SnHfSiO6 (P2221)

This crystal was modelled from SnGeSiO6 (P2; itself made from SiO2 by substitution) by replacing Ge by Hf, then rearranging the Hf and Sn atoms into a pattern of space group P2221.

We optimised the atoms and lattice with plane-wave PBE in VASP, keeping the symmetry. We then ran the hybrid HSE06@PBE (GPAW) and r2SCAN (VASP) on the result. For comparison we relaxed it with the machine-learned potential MACE-MPA-0.

Computing times, on virtual CPUs of a shared server
Method | k-points | One run
PBE (VASP) | 4×4×2 | not given
r2SCAN (VASP) | 4×4×2 | not given
HSE06@PBE (GPAW) | 2×2×1 | 1.8 min on 6 CPUs
MACE-MPA-0 | n/a | under 1 s on 1 CPU
One run is the wall time to compute the 18-atom cell from scratch, at fixed geometry with those k-points, plus any analysis of its bands, orbitals and charges, which differs between methods.

A machine-learned potential finds that this structure, once disturbed, distorts and gains at least 38 meV per atom.

Property | Method and value
Band gap (eV) | PBE gives 3.26, HSE06@PBE gives 5.08, r2SCAN gives 3.86
Formation energy (eV/atom) | PBE gives −2.463, MACE-MPA-0 gives −2.598
Volume per atom (Å³) | PBE gives 20.42, MACE-MPA-0 gives 20.25
Harmonic-mean electron mass (m_e) | PBE gives 0.750

In PBE the gap is nearly direct in this ordered cell; the valence edge is mainly O p; the conduction edge is mainly Sn s, O s and O p.

At 0 K, MACE-MPA-0 finds it unstable, with imaginary vibration at the zone centre (down to 69i cm⁻¹).

{"space_group": "P2221 (No. 17)", "abc_angstrom": [5.961, 6.359, 9.696], "angles": [90, 90, 90], "sites": [["O", "4e", 0.247, 0.002, 0.6969], ["O", "4e", 0.4285, 0.6487, 0.0912], ["O", "4e", 0.102, 0.3545, 0.0984], ["Si", "2b", 0.2614, 0.5, 0], ["Hf", "2c", 0, 0.1787, 0.25], ["Sn", "2d", 0.5, 0.1776, 0.75]]}

Hf has 4 O at 1.94 Å; Si has 4 O at 1.63 Å; Sn has 4 O at 1.94 to 1.95 Å.